Crystal record: Cs4Ag3AuO4 (Fmm2)

Cs4Ag3AuO4 was modelled from CsAuO (I4/mmm) by replacing 75% of the Au by Ag in an ordered pattern.

We optimised the atoms and lattice with plane-wave PBEsol in our DFT code, keeping the symmetry. We then ran the hybrid HSE06@PBE (GPAW) on the result. For comparison we relaxed it with the machine-learned potential SevenNet-l3i5.

Computing times, on virtual CPUs of a shared Intel Xeon (Granite Rapids) server
Method | k-points | One run
PBEsol (our DFT code) | 4×4×4 | 2.1 min on 1 CPU
r2SCAN+rVV10 (our DFT code) | 4×4×4 | 2.3 min on 1 CPU
HSE06@PBE (GPAW) | 3×3×3 | not given
SevenNet-l3i5 | n/a | under 1 s on 1 CPU
One run is the wall time to compute the 12-atom cell from scratch, at fixed geometry with those k-points, plus any analysis of its bands, orbitals and charges, which differs between methods.

data_Cs4Ag3AuO4
_symmetry_space_group_name_H-M 'Fmm2'
_symmetry_Int_Tables_number 42
_cell_length_a 6.138
_cell_length_b 14.186
_cell_length_c 14.445
_cell_angle_alpha 90
_cell_angle_beta 90
_cell_angle_gamma 90
loop_
_atom_site_label
_atom_site_fract_x
_atom_site_fract_y
_atom_site_fract_z
O1 0 0.3566 0.3583
O2 0 0.1418 0.1409
Cs1 0 0.1509 0.3471
Cs2 0 0.3488 0.1539
Ag1 0 0 0.8584
Ag2 0 0.3561 0.4991
Au1 0 0 0.143

Cs has 4 O at 2.92 to 3.08 Å.

At 0 K, PBEsol finds no imaginary vibration at the zone centre. Its PBEsol energy of mixing from CsAuO and CsAgO in the I4/mmm structure is −4 meV/atom.

Band gap (eV): PBEsol gives 1.37, HSE06@PBE gives 2.83
Formation energy (eV/atom): PBEsol gives −0.809, SevenNet-l3i5 gives −0.803
Volume per atom (Å³): PBEsol gives 26.21, SevenNet-l3i5 gives 28.65
Bulk modulus (GPa): PBEsol gives 25, SevenNet-l3i5 gives 23
Harmonic-mean electron mass (m_e): PBEsol gives 0.365
Shear modulus (GPa): PBEsol gives 9, SevenNet-l3i5 gives 9

In PBEsol the gap is direct; the valence edge is mainly O p; the conduction edge is mainly Cs s. Local-orbital PBE+D3(BJ) in the program SIESTA disagrees on the harmonic-mean electron mass, giving 0.460 m_e.